Relaxed structures from a DFT study of Mg on B's site in BP (F-43m)

They can include metastable forms and reference structures, such as a clean host or a free molecule. Learned potentials proposed many of the starting structures, and made any amorphous part.

A periodic cell (B26MgP27, charge -1), relaxed in r2SCAN:
54
Lattice="-6.8043 0 6.8043 0 6.8043 6.8043 -6.8043 6.8043 0" pbc="T T T"
Mg -6.806 6.806 0.028
B -6.805 4.509 2.3
B -9.101 6.804 2.303
B -4.506 6.807 2.303
B -6.801 9.102 2.301
P -3.402 3.403 3.396
P -5.672 5.674 3.393
P -7.935 7.937 3.394
B -9.071 4.537 4.541
B -4.538 4.539 4.54
B -6.804 6.805 4.541
B -9.069 9.071 4.541
B -4.536 9.073 4.542
P -5.671 3.399 5.667
P -7.939 5.67 5.667
P -3.397 5.672 5.666
P -10.211 7.938 5.666
P -5.669 7.94 5.667
P -7.936 10.211 5.667
B -6.802 4.538 6.808
B -9.072 6.807 6.808
B -4.535 6.804 6.808
B -11.309 9.107 6.811
B -6.805 9.073 6.809
B -9.102 11.308 6.811
P -7.935 3.398 7.93
P -10.211 5.674 7.931
P -5.669 5.671 7.937
P -7.938 7.939 7.938
P -3.396 7.937 7.931
P -10.206 10.207 7.905
P -5.672 10.213 7.93
P -12.319 8.095 8.089
P -8.093 12.32 8.089
B -9.069 4.54 9.071
B -6.804 6.805 9.077
B -9.071 9.074 9.078
B -4.539 9.07 9.071
B -11.339 11.342 9.078
P -7.937 5.672 10.207
P -10.203 7.915 10.206
P -5.671 7.938 10.207
P -12.498 10.211 10.206
P -7.912 10.205 10.206
P -10.209 12.501 10.207
B -9.097 6.82 11.318
B -6.817 9.099 11.32
B -13.594 11.316 11.321
B -11.315 13.595 11.319
P -8.079 8.082 12.326
P -12.334 12.334 12.327
P -10.206 10.208 12.489
B -9.093 9.097 13.598
B -11.319 11.319 13.597

A periodic cell (B26MgP27, charge +1), relaxed in r2SCAN:
54
Lattice="-6.8043 0 6.8043 0 6.8043 6.8043 -6.8043 6.8043 0" pbc="T T T"
Mg -6.806 6.805 0.148
P -3.401 3.402 3.383
P -5.673 5.674 3.394
P -7.933 7.933 3.394
B -2.265 2.269 4.519
B -4.536 4.535 4.519
B -6.803 6.804 4.525
P -5.679 3.41 5.65
P -3.41 5.68 5.65
P -10.195 7.928 5.649
P -7.936 5.671 5.658
P -5.67 7.936 5.659
P -7.928 10.198 5.651
B -4.522 2.28 6.735
B -2.281 4.522 6.737
B -6.804 4.54 6.793
B -9.068 6.802 6.793
B -4.539 6.804 6.794
B -6.803 9.068 6.793
P -7.939 3.407 7.915
P -10.2 5.665 7.916
P -5.675 5.675 7.923
P -7.932 7.932 7.923
P -3.407 7.942 7.916
P -5.668 10.201 7.915
P -10.206 10.205 7.968
P -12.236 8.173 8.148
P -8.178 12.235 8.154
B -6.81 2.301 9.081
B -9.068 4.538 9.06
B -4.551 4.552 9.071
B -11.304 6.792 9.083
B -6.803 6.804 9.063
B -2.304 6.815 9.085
B -9.055 9.056 9.071
B -4.539 9.07 9.06
B -6.796 11.305 9.082
P -7.934 5.671 10.195
P -10.188 7.924 10.222
P -5.673 7.936 10.196
P -12.489 10.221 10.22
P -7.921 10.191 10.222
P -10.224 12.489 10.225
B -6.798 4.522 11.311
B -9.084 6.803 11.309
B -4.524 6.804 11.311
B -11.338 9.073 11.335
B -6.808 9.085 11.312
B -9.074 11.338 11.335
P -8.052 8.054 12.358
P -12.362 12.36 12.361
P -10.206 10.206 12.485
B -9.093 9.094 13.581
B -11.319 11.319 13.58

A periodic cell (B26MgP27, charge +3), relaxed in r2SCAN:
54
Lattice="-6.8043 0 6.8043 0 6.8043 6.8043 -6.8043 6.8043 0" pbc="T T T"
B -2.283 2.281 0.002
B -4.523 4.524 0.003
Mg -6.814 6.818 0.08
B -2.283 0.038 2.269
B -0.029 2.284 2.269
B -6.77 4.518 2.27
B -4.519 6.762 2.267
P -3.401 3.401 3.391
P -5.671 5.672 3.414
P -7.933 7.935 3.413
B -4.526 0.033 4.508
B -6.779 2.278 4.505
B -2.27 2.272 4.527
B -9.072 4.535 4.536
B -4.532 4.529 4.527
B -0.021 4.526 4.507
B -6.803 6.803 4.53
B -2.276 6.766 4.506
P -5.677 3.416 5.663
P -7.935 5.672 5.663
P -3.417 5.675 5.663
P -10.19 7.931 5.663
P -5.672 7.934 5.662
P -7.929 10.19 5.662
B -4.519 2.283 6.754
B -6.806 4.54 6.795
B -2.282 4.519 6.753
B -9.065 6.802 6.795
B -4.541 6.805 6.795
B -6.801 9.066 6.795
P -7.937 3.416 7.921
P -10.187 5.666 7.921
P -5.676 5.677 7.921
P -7.93 7.929 7.921
P -3.418 7.939 7.921
P -5.669 10.189 7.922
P -10.205 10.206 7.966
P -12.234 8.172 8.18
P -8.175 12.234 8.181
B -9.073 4.531 9.065
B -4.551 4.548 9.06
B -6.803 6.803 9.057
B -9.056 9.059 9.059
B -4.533 9.074 9.065
P -7.933 5.668 10.179
P -5.673 7.936 10.179
P -10.19 7.953 10.215
P -12.467 10.216 10.213
P -7.945 10.196 10.212
P -10.223 12.459 10.216
B -11.339 9.073 11.34
P -8.113 8.115 12.288
P -12.311 12.308 12.303
P -10.208 10.208 12.488

A periodic cell (B26MgP27, charge +3, atomic moments summing to 1.2 μB), relaxed in r2SCAN:
54
Lattice="-6.8043 0 6.8043 0 6.8043 6.8043 -6.8043 6.8043 0" pbc="T T T"
B -2.3 2.285 0.017
B -0.032 2.284 2.281
B -2.281 4.525 2.263
B -4.524 6.768 2.279
P -3.412 3.394 3.397
P -5.685 5.665 3.411
P -7.943 7.927 3.411
B -6.785 2.276 4.509
B -2.279 2.26 4.525
B -4.545 4.527 4.525
B -0.041 4.512 4.51
B -6.813 6.797 4.531
B -2.293 6.766 4.509
B -4.547 9.065 4.539
P -5.686 3.412 5.665
P -7.943 5.667 5.667
P -3.431 5.667 5.663
P -10.197 7.923 5.664
P -5.684 7.926 5.667
P -7.944 10.179 5.664
B -2.29 4.516 6.75
B -4.533 2.272 6.75
B -6.815 4.535 6.798
B -9.078 6.793 6.797
B -4.549 6.8 6.796
B -6.812 9.058 6.797
B -4.524 11.306 6.821
P -7.944 3.41 7.929
P -10.201 5.663 7.928
P -5.684 5.669 7.924
P -7.943 7.924 7.925
P -3.428 7.929 7.928
P -5.684 10.181 7.929
P -10.214 10.2 7.962
P -12.287 8.13 8.142
P -8.133 12.278 8.126
B -4.556 4.54 9.063
B -6.815 6.795 9.057
B -2.297 6.824 9.08
B -9.07 9.054 9.063
B -4.543 9.066 9.068
B -6.792 11.311 9.082
P -7.945 5.666 10.182
P -10.213 7.941 10.21
P -5.685 7.925 10.181
P -12.477 10.205 10.212
P -7.953 10.195 10.21
P -10.216 12.457 10.207
B -4.531 6.823 11.311
B -9.079 11.333 11.342
P -8.173 8.155 12.261
P -12.262 12.238 12.26
P -10.215 10.199 12.481
Mg -6.8 6.809 13.547

A periodic cell (B26MgP27, atomic moments summing to 0.6 μB), relaxed in r2SCAN:
54
Lattice="-6.8043 0 6.8043 0 6.8043 6.8043 -6.8043 6.8043 0" pbc="T T T"
Mg -6.797 6.797 0.046
B -2.294 0.01 2.288
B -6.792 4.505 2.287
P -3.396 3.403 3.383
P -5.667 5.672 3.392
P -7.932 7.936 3.393
B -2.263 2.269 4.528
B -4.53 4.536 4.528
B -6.798 6.805 4.531
P -5.672 3.404 5.652
P -7.934 5.669 5.656
P -3.397 5.678 5.652
P -10.2 7.932 5.652
P -5.663 7.94 5.656
P -7.925 10.206 5.652
B -4.51 2.292 6.77
B -6.798 4.538 6.796
B -2.285 4.512 6.77
B -9.066 6.804 6.796
B -4.532 6.805 6.796
B -6.799 9.071 6.796
P -7.934 3.402 7.917
P -10.203 5.668 7.917
P -5.666 5.673 7.924
P -7.931 7.937 7.924
P -3.395 7.941 7.916
P -10.202 10.206 7.929
P -5.664 10.207 7.916
P -12.284 8.123 8.119
P -8.12 12.288 8.119
B -6.807 2.298 9.09
B -9.064 4.54 9.06
B -4.538 4.544 9.069
B -11.303 6.796 9.095
B -6.799 6.804 9.064
B -9.059 9.066 9.068
B -4.533 9.071 9.059
P -7.931 5.672 10.194
P -10.194 7.921 10.206
P -5.667 7.938 10.193
P -12.49 10.211 10.203
P -7.913 10.2 10.206
P -10.208 12.495 10.205
B -9.089 6.812 11.304
B -4.51 6.798 11.305
B -11.334 9.075 11.335
B -6.808 9.093 11.308
B -13.594 11.318 11.305
B -9.069 11.34 11.335
P -8.066 8.072 12.328
P -12.333 12.337 12.325
P -10.201 10.206 12.482
B -9.087 9.095 13.584
B -11.313 11.317 13.584

A periodic cell (B26MgP27, charge +2, atomic moments summing to 0.6 μB), relaxed in r2SCAN:
54
Lattice="-6.8043 0 6.8043 0 6.8043 6.8043 -6.8043 6.8043 0" pbc="T T T"
Mg -6.805 6.804 0.127
B -2.294 0.025 2.274
B -6.783 4.509 2.273
B -4.509 6.778 2.274
P -3.401 3.401 3.386
P -5.673 5.673 3.406
P -7.934 7.934 3.405
B -4.525 0.019 4.506
B -2.269 2.271 4.522
B -4.534 4.532 4.522
B -6.803 6.803 4.529
B -2.278 6.785 4.505
P -5.678 3.415 5.656
P -7.938 5.67 5.659
P -3.415 5.678 5.656
P -10.192 7.929 5.656
P -5.669 7.938 5.659
P -7.929 10.192 5.656
B -4.519 2.284 6.742
B -2.284 4.519 6.742
B -6.805 4.542 6.794
B -9.066 6.802 6.794
B -4.541 6.805 6.794
B -6.802 9.065 6.794
P -7.938 3.413 7.918
P -10.194 5.667 7.918
P -5.674 5.675 7.924
P -7.933 7.933 7.924
P -3.413 7.941 7.918
P -5.669 10.194 7.918
P -10.206 10.206 7.967
P -12.232 8.178 8.165
P -8.179 12.232 8.166
B -6.824 2.294 9.077
B -9.071 4.535 9.062
B -4.55 4.549 9.068
B -6.803 6.803 9.058
B -9.057 9.058 9.068
B -4.536 9.072 9.062
P -7.934 5.67 10.186
P -10.189 7.935 10.22
P -5.673 7.937 10.186
P -12.48 10.218 10.218
P -7.931 10.193 10.218
P -10.223 12.477 10.22
B -6.814 4.524 11.31
B -11.336 9.075 11.336
B -6.792 9.084 11.31
B -9.075 11.336 11.336
P -8.075 8.078 12.326
P -12.338 12.335 12.328
P -10.206 10.206 12.489
B -9.088 9.088 13.595
B -11.323 11.324 13.595

A periodic cell (B63MgP64, charge +1), relaxed in r2SCAN:
128
Lattice="-9.0723 0 9.0723 0 9.0723 9.0723 -9.0723 9.0723 0" pbc="T T T"
B -4.537 4.538 0.011
B -6.761 6.765 0.013
B -2.289 0.028 2.297
B -4.536 2.269 2.275
B -6.802 4.531 2.278
B -2.267 4.54 2.274
B -9.066 6.766 2.319
B -4.534 6.805 2.276
P -3.4 3.401 3.406
P -5.67 5.671 3.409
P -7.934 7.943 3.416
P -10.196 10.212 3.413
B -4.536 0.019 4.544
B -6.805 2.269 4.543
B -9.069 4.537 4.543
B -4.536 4.536 4.543
B -11.334 6.807 4.548
B -6.804 6.806 4.545
B -2.269 6.805 4.541
B -9.069 9.075 4.548
B -4.534 9.08 4.544
B -11.339 11.341 4.543
B -6.802 11.344 4.544
B -9.075 13.612 4.547
P -5.672 3.401 5.678
P -7.938 5.671 5.678
P -3.403 5.67 5.675
P -10.204 7.941 5.681
P -5.669 7.941 5.676
P -12.471 10.207 5.679
P -7.935 10.208 5.678
P -10.205 12.471 5.676
B -6.782 0.025 6.787
B -9.083 2.319 6.77
B -11.339 4.545 6.813
B -6.806 4.539 6.812
B -13.604 6.808 6.819
B -9.07 6.807 6.812
B -4.538 6.806 6.81
B -0.004 6.766 6.768
B -11.338 9.075 6.814
B -6.804 9.073 6.811
B -13.609 11.341 6.811
B -9.072 11.34 6.812
B -4.536 11.343 6.811
B -11.343 13.603 6.809
B -6.802 13.607 6.811
P -7.941 3.406 7.946
P -10.206 5.675 7.945
P -5.672 5.671 7.943
P -12.47 7.941 7.947
P -7.938 7.94 7.945
P -3.409 7.942 7.94
P -10.205 10.206 7.947
P -5.672 10.207 7.942
P -12.476 12.471 7.945
P -7.937 12.468 7.944
P -10.208 14.725 7.943
P -14.739 10.211 7.953
B -11.382 2.321 9.07
B -9.072 4.544 9.079
B -11.339 6.807 9.081
B -6.804 6.806 9.078
B -2.31 6.767 9.073
B -13.606 9.075 9.081
B -9.072 9.073 9.08
B -4.539 9.074 9.077
B -11.341 11.34 9.079
B -6.804 11.34 9.08
B -15.835 11.393 9.087
B -13.607 13.61 9.075
B -9.072 13.604 9.079
Mg -9.075 18.116 9.092
P -10.204 3.407 10.211
P -12.473 5.671 10.213
P -7.938 5.675 10.212
P -14.736 7.942 10.217
P -10.207 7.94 10.213
P -5.674 7.941 10.21
P -12.473 10.207 10.215
P -7.939 10.206 10.212
P -3.407 10.211 10.204
P -14.722 12.497 10.209
P -10.208 12.468 10.214
P -5.669 12.471 10.212
P -12.503 14.709 10.211
P -7.937 14.725 10.215
P -16.847 10.364 10.38
P -10.407 16.788 10.416
B -6.805 4.545 11.347
B -9.074 6.807 11.347
B -4.54 6.807 11.341
B -11.341 9.074 11.348
B -6.805 9.074 11.346
B -13.608 11.342 11.348
B -9.072 11.34 11.348
B -11.341 13.607 11.349
B -15.829 9.085 11.394
B -18.133 11.396 11.391
P -10.207 5.671 12.479
P -12.475 7.94 12.481
P -7.94 7.941 12.476
P -14.718 10.196 12.506
P -10.208 10.207 12.479
P -5.673 10.208 12.478
P -17.015 12.499 12.505
P -12.476 12.468 12.482
P -7.939 12.471 12.482
P -14.745 14.74 12.479
P -10.204 14.708 12.511
P -12.494 16.997 12.502
B -6.811 6.807 13.611
B -9.074 9.074 13.612
B -11.341 11.343 13.615
B -13.608 13.615 13.615
P -10.21 7.941 14.741
P -12.497 10.197 14.726
P -7.947 10.211 14.744
P -14.741 12.469 14.748
P -10.204 12.497 14.728
P -17.013 14.71 14.723
P -14.725 16.997 14.731
P -12.473 14.741 14.752
B -11.384 9.086 15.838
P -16.819 16.797 16.827
P -10.368 10.361 16.856
P -12.496 12.498 17.021
P -14.714 14.709 17.02

A periodic cell (B63MgP64, charge -1), relaxed in r2SCAN:
128
Lattice="-9.0723 0 9.0723 0 9.0723 9.0723 -9.0723 9.0723 0" pbc="T T T"
Mg 0 0 0
P -3.401 3.401 3.4
P -5.671 5.671 3.401
P -7.938 7.938 3.402
P -10.206 10.206 3.401
B -4.536 4.536 4.535
B -11.341 6.804 4.536
B -6.806 6.806 4.537
B -9.073 9.073 4.536
B -11.339 11.339 4.537
P -5.671 3.401 5.67
P -7.939 5.669 5.668
P -3.401 5.671 5.67
P -10.207 7.938 5.669
P -5.669 7.939 5.668
P -12.476 10.205 5.668
P -7.938 10.207 5.669
P -10.205 12.476 5.668
B -6.806 4.538 6.805
B -9.073 6.805 6.804
B -4.538 6.806 6.805
B -11.341 9.072 6.804
B -6.805 9.073 6.804
B -13.607 11.339 6.805
B -9.072 11.341 6.804
B -11.339 13.608 6.805
P -7.939 3.402 7.938
P -10.207 5.669 7.937
P -5.669 5.669 7.939
P -12.475 7.938 7.937
P -7.938 7.937 7.937
P -3.402 7.938 7.938
P -14.742 10.206 7.938
P -10.207 10.207 7.937
P -5.669 10.206 7.937
P -12.476 12.476 7.939
P -7.938 12.475 7.937
P -10.206 14.742 7.938
B -9.072 4.537 9.072
B -11.341 6.805 9.071
B -6.805 6.805 9.072
B -13.608 9.073 9.072
B -9.073 9.073 9.071
B -4.537 9.073 9.072
B -11.34 11.341 9.072
B -6.804 11.341 9.071
B -15.832 11.386 9.08
B -13.609 13.609 9.076
B -9.072 13.608 9.072
B -11.385 15.832 9.08
P -10.206 3.402 10.205
P -12.476 5.669 10.204
P -7.938 5.67 10.206
P -14.742 7.938 10.206
P -10.207 7.937 10.206
P -5.67 7.938 10.206
P -12.475 10.207 10.206
P -7.938 10.207 10.206
P -3.402 10.206 10.206
P -14.72 12.497 10.194
P -10.207 12.475 10.206
P -5.669 12.476 10.204
P -12.497 14.72 10.194
P -7.938 14.742 10.206
P -16.84 10.376 10.376
P -10.377 16.84 10.376
B -11.339 4.538 11.338
B -6.803 4.537 11.341
B -13.607 6.806 11.338
B -9.072 6.805 11.339
B -4.537 6.804 11.341
B -11.34 9.073 11.34
B -6.805 9.072 11.339
B -13.608 11.342 11.341
B -9.073 11.341 11.34
B -4.538 11.339 11.338
B -11.341 13.609 11.341
B -6.806 13.607 11.338
B -15.832 9.081 11.385
B -18.136 11.385 11.384
B -9.081 15.832 11.385
B -11.385 18.136 11.384
P -10.205 5.669 12.475
P -12.476 7.939 12.475
P -7.938 7.937 12.474
P -14.72 10.195 12.497
P -10.207 10.207 12.475
P -5.669 10.205 12.475
P -17.022 12.497 12.496
P -12.473 12.473 12.473
P -7.94 12.475 12.475
P -14.744 14.744 12.473
P -10.195 14.72 12.496
P -12.497 17.022 12.496
B -11.339 6.806 13.606
B -6.804 6.804 13.608
B -13.609 9.077 13.608
B -9.072 9.073 13.607
B -15.876 11.342 13.608
B -11.342 11.342 13.607
B -6.806 11.339 13.606
B -18.14 13.609 13.608
B -13.609 13.609 13.608
B -9.077 13.609 13.608
B -13.609 18.14 13.608
P -10.206 7.938 14.742
P -12.497 10.195 14.719
P -7.938 10.206 14.742
P -14.744 12.473 14.743
P -10.195 12.497 14.719
P -17.022 14.72 14.72
P -12.473 14.744 14.743
P -14.721 17.022 14.72
B -11.386 9.081 15.831
B -9.081 11.386 15.831
B -18.136 15.832 15.831
B -15.832 18.136 15.832
B -13.609 11.342 15.875
B -15.876 13.609 15.875
B -11.342 13.609 15.875
B -13.608 15.876 15.875
P -10.376 10.376 16.84
P -16.841 16.84 16.84
P -12.497 12.497 17.021
P -14.721 14.72 17.021
B -11.385 11.385 18.135
B -13.609 13.609 18.139
B -15.832 15.832 18.135

A periodic cell (B63MgP64, charge +1), relaxed in r2SCAN:
128
Lattice="-9.0723 0 9.0723 0 9.0723 9.0723 -9.0723 9.0723 0" pbc="T T T"
B -2.311 2.313 0.01
B -4.535 4.534 0.007
Mg -9.074 9.069 0.011
B -4.54 2.269 2.277
B -6.803 4.534 2.273
B -2.27 4.54 2.276
B -9.062 6.767 2.304
B -4.535 6.803 2.272
B -11.384 9.077 2.319
B -6.768 9.065 2.306
B -9.074 11.385 2.319
P -3.402 3.404 3.41
P -5.671 5.671 3.408
P -7.94 7.942 3.421
P -10.206 10.209 3.422
B -6.803 2.266 4.541
B -9.062 4.535 4.541
B -4.536 4.535 4.542
B -11.34 6.804 4.545
B -6.803 6.802 4.543
B -2.267 6.803 4.542
B -13.607 9.072 4.541
B -9.073 9.072 4.548
B -4.534 9.061 4.543
B -11.342 11.341 4.547
B -6.803 11.339 4.543
B -9.073 13.607 4.543
P -5.671 3.402 5.678
P -7.937 5.673 5.679
P -3.401 5.671 5.678
P -10.207 7.939 5.682
P -5.672 7.938 5.679
P -12.477 10.205 5.677
P -7.938 10.208 5.682
P -10.206 12.475 5.678
B -9.06 2.302 6.772
B -11.339 4.537 6.812
B -6.802 4.537 6.809
B -13.606 6.803 6.81
B -9.07 6.804 6.811
B -4.536 6.802 6.81
B -15.829 9.067 6.763
B -11.34 9.072 6.81
B -6.804 9.07 6.812
B -2.298 9.065 6.776
B -13.607 11.338 6.809
B -9.072 11.339 6.811
B -4.536 11.338 6.812
B -11.338 13.606 6.81
B -6.803 13.605 6.81
B -9.065 15.83 6.765
P -7.939 3.416 7.947
P -10.206 5.676 7.946
P -5.671 5.672 7.944
P -12.472 7.938 7.944
P -7.938 7.94 7.947
P -3.413 7.941 7.948
P -14.739 10.202 7.942
P -10.207 10.208 7.946
P -5.674 10.207 7.946
P -12.473 12.472 7.942
P -7.938 12.473 7.945
P -10.201 14.737 7.942
B -9.072 4.54 9.079
B -4.534 4.535 9.069
B -11.34 6.803 9.079
B -6.804 6.803 9.078
B -13.604 9.07 9.076
B -9.072 9.071 9.078
B -4.54 9.072 9.081
B -11.34 11.338 9.078
B -6.804 11.339 9.079
B -15.837 11.374 9.069
B -9.07 13.602 9.077
B -11.369 15.84 9.07
B -6.759 15.83 9.071
P -10.207 3.418 10.215
P -12.476 5.671 10.212
P -7.939 5.676 10.214
P -14.738 7.937 10.207
P -10.207 7.94 10.213
P -5.675 7.939 10.214
P -12.472 10.205 10.211
P -7.939 10.207 10.214
P -3.414 10.209 10.215
P -14.719 12.501 10.216
P -10.204 12.471 10.211
P -5.671 12.475 10.213
P -12.499 14.721 10.218
P -7.935 14.736 10.208
P -16.834 10.405 10.404
P -10.406 16.826 10.415
B -9.073 6.803 11.347
B -11.339 9.07 11.346
B -6.804 9.072 11.347
B -13.605 11.335 11.344
B -9.072 11.338 11.346
B -15.877 13.609 11.347
B -11.336 13.601 11.344
B -13.61 15.877 11.347
P -10.206 5.671 12.483
P -12.473 7.936 12.478
P -7.939 7.939 12.479
P -14.721 10.207 12.506
P -10.205 10.205 12.479
P -5.67 10.205 12.483
P -17.016 12.506 12.513
P -12.473 12.472 12.481
P -7.936 12.472 12.479
P -14.746 14.745 12.486
P -10.21 14.72 12.506
P -12.506 17.014 12.513
B -9.071 9.07 13.612
B -11.337 11.335 13.612
B -13.605 13.603 13.613
B -15.876 15.876 13.613
P -10.202 7.936 14.745
P -12.498 10.208 14.729
P -7.935 10.202 14.745
P -10.209 12.5 14.728
P -17.017 14.72 14.727
P -14.719 17.018 14.726
P -14.745 12.476 14.754
P -12.478 14.744 14.753
P -10.396 10.404 16.842
P -16.844 16.844 16.851
P -12.504 12.505 17.024
P -14.72 14.72 17.025

A periodic cell (B63MgP64, atomic moments summing to 0.6 μB), relaxed in r2SCAN:
128
Lattice="-9.0723 0 9.0723 0 9.0723 9.0723 -9.0723 9.0723 0" pbc="T T T"
Mg -0.005 0.001 0.006
B -2.316 2.316 -0.001
B -2.315 0.001 2.315
B -4.54 2.269 2.269
B -2.269 4.54 2.269
B -9.068 6.766 2.303
B -9.07 11.388 2.316
P -3.402 3.401 3.403
P -5.671 5.671 3.402
P -7.939 7.94 3.41
P -10.207 10.207 3.411
B -4.536 -0.001 4.537
B -9.069 4.536 4.537
B -4.536 4.536 4.537
B -11.341 6.805 4.538
B -6.805 6.805 4.538
B -9.073 9.073 4.54
B -4.536 9.07 4.537
B -11.341 11.341 4.54
B -6.804 11.341 4.538
P -5.671 3.401 5.671
P -7.938 5.671 5.671
P -3.402 5.67 5.672
P -10.207 7.938 5.673
P -5.671 7.938 5.671
P -12.476 10.204 5.671
P -7.938 10.207 5.673
P -10.205 12.475 5.671
B -9.069 2.305 6.764
B -11.34 4.538 6.806
B -6.805 4.538 6.804
B -13.605 6.804 6.804
B -9.072 6.805 6.806
B -4.538 6.805 6.805
B -11.34 9.073 6.805
B -6.805 9.072 6.805
B -13.608 11.339 6.805
B -9.072 11.34 6.805
B -4.537 11.34 6.805
B -11.338 13.608 6.805
B -6.803 13.605 6.804
P -7.939 3.408 7.94
P -10.206 5.673 7.94
P -5.67 5.67 7.938
P -12.472 7.938 7.939
P -7.938 7.939 7.94
P -3.409 7.94 7.939
P -14.741 10.201 7.936
P -10.207 10.207 7.94
P -5.673 10.206 7.939
P -12.474 12.474 7.937
P -7.938 12.473 7.938
P -10.201 14.74 7.936
B -6.764 2.305 9.069
B -13.609 4.537 9.071
B -9.073 4.539 9.073
B -4.536 4.537 9.069
B -11.34 6.805 9.074
B -6.805 6.804 9.072
B -2.302 6.766 9.069
B -13.606 9.072 9.072
B -9.073 9.073 9.073
B -4.539 9.073 9.073
B -11.341 11.341 9.073
B -6.805 11.34 9.073
B -9.072 13.605 9.072
P -10.207 3.409 10.208
P -12.476 5.67 10.206
P -7.939 5.672 10.207
P -14.74 7.936 10.202
P -10.207 7.939 10.208
P -5.673 7.938 10.207
P -12.473 10.205 10.206
P -7.939 10.207 10.208
P -3.41 10.207 10.208
P -14.721 12.497 10.205
P -10.206 12.473 10.206
P -5.671 12.476 10.206
P -12.497 14.722 10.205
P -7.936 14.739 10.201
P -16.838 10.391 10.394
P -10.399 16.833 10.4
B -6.805 4.538 11.341
B -13.608 6.805 11.339
B -9.073 6.804 11.341
B -4.537 6.806 11.341
B -11.341 9.072 11.341
B -6.804 9.073 11.34
B -13.606 11.339 11.34
B -9.072 11.341 11.341
B -11.339 13.606 11.339
B -6.805 13.609 11.339
B -15.834 9.072 11.38
P -10.206 5.67 12.477
P -12.474 7.937 12.475
P -7.938 7.938 12.473
P -14.72 10.201 12.499
P -10.206 10.205 12.473
P -5.67 10.204 12.477
P -17.018 12.501 12.503
P -12.473 12.472 12.475
P -7.938 12.474 12.474
P -14.744 14.743 12.476
P -10.205 14.722 12.498
P -12.504 17.018 12.504
B -11.34 6.805 13.608
B -6.803 6.804 13.605
B -9.072 9.072 13.606
B -11.339 11.338 13.607
B -6.805 11.339 13.608
B -18.142 13.609 13.609
B -13.607 13.607 13.607
P -10.202 7.936 14.741
P -12.498 10.201 14.721
P -7.935 10.201 14.741
P -14.744 12.473 14.745
P -10.204 12.496 14.722
P -17.018 14.72 14.72
P -12.475 14.743 14.745
P -14.718 17.018 14.72
B -11.379 9.072 15.835
B -18.133 15.829 15.83
B -15.828 18.134 15.828
P -10.394 10.391 16.839
P -16.846 16.845 16.846
P -12.503 12.501 17.019
P -14.719 14.72 17.018
B -15.829 15.829 18.133

A periodic cell (B26MgP27, charge +1), relaxed in HSE06:
54
Lattice="-6.8043 0 6.8043 0 6.8043 6.8043 -6.8043 6.8043 0" pbc="T T T"
Mg -6.806 6.803 0.142
P -3.401 3.401 3.38
P -5.675 5.676 3.393
P -7.932 7.932 3.393
B -2.266 2.268 4.517
B -4.537 4.535 4.517
B -6.803 6.804 4.527
P -5.68 3.414 5.647
P -3.415 5.681 5.646
P -10.192 7.926 5.646
P -7.926 10.193 5.647
P -7.937 5.67 5.655
P -5.67 7.938 5.655
B -4.523 2.28 6.729
B -2.28 4.523 6.729
B -6.804 4.541 6.794
B -9.066 6.802 6.795
B -4.541 6.805 6.795
B -6.803 9.066 6.795
P -7.94 3.408 7.914
P -10.199 5.665 7.914
P -5.674 5.675 7.923
P -7.933 7.932 7.923
P -3.408 7.943 7.914
P -5.667 10.199 7.913
P -10.206 10.206 7.978
P -12.219 8.19 8.167
P -8.192 12.22 8.168
B -6.812 2.305 9.083
B -9.068 4.538 9.061
B -4.553 4.553 9.075
B -11.301 6.79 9.086
B -6.803 6.804 9.064
B -2.306 6.817 9.085
B -9.054 9.055 9.076
B -4.539 9.069 9.061
B -6.795 11.302 9.083
P -7.934 5.671 10.193
P -10.188 7.924 10.224
P -5.673 7.936 10.193
P -12.489 10.221 10.221
P -7.922 10.191 10.222
P -10.224 12.488 10.224
B -6.801 4.522 11.311
B -9.084 6.801 11.31
B -4.523 6.807 11.311
B -11.337 9.075 11.335
B -6.806 9.085 11.311
B -9.075 11.337 11.336
P -8.06 8.062 12.351
P -12.352 12.35 12.352
P -10.206 10.206 12.484
B -9.096 9.096 13.585
B -11.316 11.316 13.585

A periodic cell (B26MgP27, net moment 1 μB), relaxed in HSE06:
54
Lattice="-6.8043 0 6.8043 0 6.8043 6.8043 -6.8043 6.8043 0" pbc="T T T"
Mg -6.798 6.802 0.048
B -2.297 0.011 2.292
B -6.79 4.502 2.29
P -3.397 3.402 3.383
P -5.667 5.673 3.392
P -7.931 7.937 3.392
B -2.262 2.269 4.527
B -4.531 4.536 4.527
B -6.799 6.804 4.531
P -5.673 3.405 5.651
P -7.934 5.67 5.655
P -3.4 5.678 5.65
P -10.198 7.931 5.65
P -5.664 7.939 5.655
P -7.925 10.203 5.651
B -4.51 2.29 6.767
B -6.799 4.539 6.796
B -2.283 4.514 6.767
B -9.065 6.804 6.796
B -4.533 6.805 6.797
B -6.799 9.07 6.797
P -7.934 3.403 7.916
P -10.201 5.668 7.916
P -5.666 5.672 7.923
P -7.932 7.936 7.923
P -3.397 7.941 7.916
P -10.201 10.206 7.929
P -5.664 10.206 7.916
P -12.275 8.132 8.13
P -8.128 12.28 8.131
B -6.808 2.303 9.094
B -9.064 4.539 9.061
B -4.538 4.543 9.068
B -11.3 6.794 9.096
B -6.799 6.804 9.064
B -9.06 9.066 9.068
B -4.534 9.07 9.061
P -7.931 5.672 10.191
P -10.192 7.921 10.205
P -5.667 7.937 10.192
P -12.487 10.214 10.203
P -7.915 10.199 10.204
P -10.21 12.492 10.205
B -6.792 4.514 11.305
B -9.089 6.81 11.304
B -4.508 6.799 11.304
B -11.334 9.073 11.334
B -6.806 9.095 11.306
B -9.068 11.34 11.334
P -8.075 8.082 12.321
P -12.325 12.329 12.319
P -10.201 10.206 12.477
B -9.092 9.099 13.587
B -11.309 11.314 13.587
